Relaxed structures: Zr2NiSi3

In Zr2NiSi3, one Zr atom in 8 (next to 2 Ni and 10 Si) was replaced by Sc, Ti or Ta. All runs used one cell of 24 atoms, in which the atoms and the lattice relaxed.

Sc substituting for Zr (next to 2 Ni and 10 Si) in Zr2NiSi3 (Fmmm), 1 in 8, relaxed in r2SCAN:
{"group": "Cmm2", "cell": {"a": 7.705, "b": 13.334, "c": 7.419}, "sites": [["Ni", "4e", 0, 0.1664, 0.5018], ["Ni", "4e", 0, 0.3338, 0.9973], ["Sc", "2a", 0, 0, 0.2433], ["Si", "4e", 0, 0.1726, 0.0019], ["Si", "4e", 0, 0.3274, 0.5004], ["Si", "8f", 0.2406, 0.0861, 0.499], ["Si", "8f", 0.2411, 0.4139, 0.0004], ["Zr", "2a", 0, 0, 0.7591], ["Zr", "2b", 0, 0.5, 0.2596], ["Zr", "2b", 0, 0.5, 0.7397], ["Zr", "4c", 0.25, 0.25, 0.2497], ["Zr", "4c", 0.25, 0.25, 0.7493]]}

Sc substituting for Zr (next to 2 Ni and 10 Si) in Zr2NiSi3 (Fmmm), 1 in 8, relaxed in PBEsol:
{"group": "Cmm2", "cell": {"a": 7.696, "b": 13.318, "c": 7.297}, "sites": [["Ni", "4e", 0, 0.1664, 0.4983], ["Ni", "4e", 0, 0.3338, 0.0027], ["Sc", "2a", 0, 0, 0.7566], ["Si", "4e", 0, 0.1726, 0.9979], ["Si", "4e", 0, 0.3274, 0.4996], ["Si", "8f", 0.2407, 0.0861, 0.5012], ["Si", "8f", 0.2411, 0.4139, 0.9994], ["Zr", "2a", 0, 0, 0.2413], ["Zr", "2b", 0, 0.5, 0.2596], ["Zr", "2b", 0, 0.5, 0.7412], ["Zr", "4c", 0.25, 0.25, 0.2506], ["Zr", "4c", 0.25, 0.25, 0.7504]]}

Ti substituting for Zr (next to 2 Ni and 10 Si) in Zr2NiSi3 (Fmmm), 1 in 8, relaxed in r2SCAN:
{"group": "Cmm2", "cell": {"a": 7.688, "b": 13.318, "c": 7.342}, "sites": [["Ni", "4e", 0, 0.1664, 0.497], ["Ni", "4e", 0, 0.334, 0], ["Si", "4e", 0, 0.1722, 0.004], ["Si", "4e", 0, 0.3279, 0.5014], ["Si", "8f", 0.2393, 0.0858, 0.4961], ["Si", "8f", 0.2422, 0.4141, 0.003], ["Ti", "2a", 0, 0, 0.2351], ["Zr", "2a", 0, 0, 0.7613], ["Zr", "2b", 0, 0.5, 0.26], ["Zr", "2b", 0, 0.5, 0.74], ["Zr", "4c", 0.25, 0.25, 0.2505], ["Zr", "4c", 0.25, 0.25, 0.7505]]}

Ti substituting for Zr (next to 2 Ni and 10 Si) in Zr2NiSi3 (Fmmm), 1 in 8, relaxed in PBEsol:
{"group": "Cmm2", "cell": {"a": 7.677, "b": 13.304, "c": 7.227}, "sites": [["Ni", "4e", 0, 0.1664, 0.4967], ["Ni", "4e", 0, 0.3339, 0.9998], ["Si", "4e", 0, 0.1722, 0.0041], ["Si", "4e", 0, 0.3279, 0.5016], ["Si", "8f", 0.2393, 0.0858, 0.496], ["Si", "8f", 0.2422, 0.4141, 0.0031], ["Ti", "2a", 0, 0, 0.2367], ["Zr", "2a", 0, 0, 0.7605], ["Zr", "2b", 0, 0.5, 0.2594], ["Zr", "2b", 0, 0.5, 0.7407], ["Zr", "4c", 0.25, 0.25, 0.2505], ["Zr", "4c", 0.25, 0.25, 0.7505]]}

Ta substituting for Zr (next to 2 Ni and 10 Si) in Zr2NiSi3 (Fmmm), 1 in 8, relaxed in r2SCAN:
{"group": "Cmm2", "cell": {"a": 7.688, "b": 13.321, "c": 7.31}, "sites": [["Ni", "4e", 0, 0.1653, 0.4941], ["Ni", "4e", 0, 0.3345, 0.0027], ["Si", "4e", 0, 0.1728, 0.0019], ["Si", "4e", 0, 0.3272, 0.5012], ["Si", "8f", 0.24, 0.0859, 0.4973], ["Si", "8f", 0.2424, 0.4139, 0.0028], ["Ta", "2a", 0, 0, 0.2315], ["Zr", "2a", 0, 0, 0.7631], ["Zr", "2b", 0, 0.5, 0.2607], ["Zr", "2b", 0, 0.5, 0.7407], ["Zr", "4c", 0.25, 0.25, 0.2507], ["Zr", "4c", 0.25, 0.25, 0.7513]]}

Ta substituting for Zr (next to 2 Ni and 10 Si) in Zr2NiSi3 (Fmmm), 1 in 8, relaxed in PBEsol:
{"group": "Cmm2", "cell": {"a": 7.679, "b": 13.3, "c": 7.207}, "sites": [["Ni", "4e", 0, 0.1651, 0.4939], ["Ni", "4e", 0, 0.3345, 0.0026], ["Si", "4e", 0, 0.1728, 0.0015], ["Si", "4e", 0, 0.327, 0.5012], ["Si", "8f", 0.2404, 0.0859, 0.4977], ["Si", "8f", 0.2424, 0.4139, 0.0025], ["Ta", "2a", 0, 0, 0.2337], ["Zr", "2a", 0, 0, 0.7617], ["Zr", "2b", 0, 0.5, 0.2602], ["Zr", "2b", 0, 0.5, 0.7413], ["Zr", "4c", 0.25, 0.25, 0.2507], ["Zr", "4c", 0.25, 0.25, 0.7512]]}
